Relaxed structures: Y4CNS2

In Y4CNS2, every C atom was replaced by B or P. Each began in the structure of Y4CNS2, and the atoms and the lattice relaxed within its symmetry.

Y4CNS2 (P2/m), relaxed in BEEF-vdW (VASP):
{"group": "P2/m", "cell": {"a": 6.365, "b": 3.678, "c": 6.649, "beta": 108.64}, "sites": [["C", "1a", 0, 0, 0], ["N", "1e", 0.5, 0.5, 0], ["S", "1f", 0, 0.5, 0.5], ["S", "1g", 0.5, 0, 0.5], ["Y", "2m", 0.2619, 0, 0.7899], ["Y", "2n", 0.2366, 0.5, 0.2124]]}

Y4CNS2 (P2/m), relaxed in r2SCAN+SOC (our DFT code):
{"group": "P2/m", "cell": {"a": 6.354, "b": 3.672, "c": 6.628, "beta": 108.66}, "sites": [["C", "1a", 0, 0, 0], ["N", "1e", 0.5, 0.5, 0], ["S", "1f", 0, 0.5, 0.5], ["S", "1g", 0.5, 0, 0.5], ["Y", "2m", 0.2621, 0, 0.7895], ["Y", "2n", 0.2371, 0.5, 0.2129]]}

Y4CNS2 (P2/m), relaxed in vdW-DF (SIESTA):
{"group": "P2/m", "cell": {"a": 6.426, "b": 3.714, "c": 6.713, "beta": 108.63}, "sites": [["C", "1a", 0, 0, 0], ["N", "1e", 0.5, 0.5, 0], ["S", "1f", 0, 0.5, 0.5], ["S", "1g", 0.5, 0, 0.5], ["Y", "2m", 0.2617, 0, 0.7899], ["Y", "2n", 0.2365, 0.5, 0.2123]]}

Y4BNS2 (P2/m), relaxed in HSE06 (our DFT code):
{"group": "P2/m", "cell": {"a": 6.481, "b": 3.683, "c": 6.71, "beta": 108.73}, "sites": [["B", "1a", 0, 0, 0], ["N", "1e", 0.5, 0.5, 0], ["S", "1f", 0, 0.5, 0.5], ["S", "1g", 0.5, 0, 0.5], ["Y", "2m", 0.267, 0, 0.7915], ["Y", "2n", 0.2441, 0.5, 0.2236]]}

Y4BNS2 (P2/m), relaxed in HISS (our DFT code):
{"group": "P2/m", "cell": {"a": 6.477, "b": 3.685, "c": 6.711, "beta": 108.75}, "sites": [["B", "1a", 0, 0, 0], ["N", "1e", 0.5, 0.5, 0], ["S", "1f", 0, 0.5, 0.5], ["S", "1g", 0.5, 0, 0.5], ["Y", "2m", 0.2665, 0, 0.792], ["Y", "2n", 0.2436, 0.5, 0.2225]]}

Y4PNS2 (P2/m), relaxed in BEEF-vdW (VASP):
{"group": "P2/m", "cell": {"a": 6.63, "b": 3.809, "c": 6.736, "beta": 108.99}, "sites": [["N", "1e", 0.5, 0.5, 0], ["P", "1a", 0, 0, 0], ["S", "1f", 0, 0.5, 0.5], ["S", "1g", 0.5, 0, 0.5], ["Y", "2m", 0.2778, 0, 0.7825], ["Y", "2n", 0.2634, 0.5, 0.2269]]}

Y4PNS2 (P2/m), relaxed in r2SCAN+SOC (our DFT code):
{"group": "P2/m", "cell": {"a": 6.619, "b": 3.803, "c": 6.715, "beta": 109.01}, "sites": [["N", "1e", 0.5, 0.5, 0], ["P", "1a", 0, 0, 0], ["S", "1f", 0, 0.5, 0.5], ["S", "1g", 0.5, 0, 0.5], ["Y", "2m", 0.278, 0, 0.7821], ["Y", "2n", 0.2636, 0.5, 0.2279]]}

Y4PNS2 (P2/m), relaxed in HSE06 (our DFT code):
{"group": "P2/m", "cell": {"a": 6.602, "b": 3.785, "c": 6.697, "beta": 109.02}, "sites": [["N", "1e", 0.5, 0.5, 0], ["P", "1a", 0, 0, 0], ["S", "1f", 0, 0.5, 0.5], ["S", "1g", 0.5, 0, 0.5], ["Y", "2m", 0.2785, 0, 0.7826], ["Y", "2n", 0.2639, 0.5, 0.2275]]}

Y4PNS2 (P2/m), relaxed in HISS (our DFT code):
{"group": "P2/m", "cell": {"a": 6.595, "b": 3.783, "c": 6.692, "beta": 109.03}, "sites": [["N", "1e", 0.5, 0.5, 0], ["P", "1a", 0, 0, 0], ["S", "1f", 0, 0.5, 0.5], ["S", "1g", 0.5, 0, 0.5], ["Y", "2m", 0.2787, 0, 0.7831], ["Y", "2n", 0.2636, 0.5, 0.2271]]}

Y4PNS2 (P2/m), relaxed in vdW-DF (SIESTA):
{"group": "P2/m", "cell": {"a": 6.696, "b": 3.848, "c": 6.803, "beta": 108.97}, "sites": [["N", "1e", 0.5, 0.5, 0], ["P", "1a", 0, 0, 0], ["S", "1f", 0, 0.5, 0.5], ["S", "1g", 0.5, 0, 0.5], ["Y", "2m", 0.2773, 0, 0.7822], ["Y", "2n", 0.2634, 0.5, 0.2263]]}
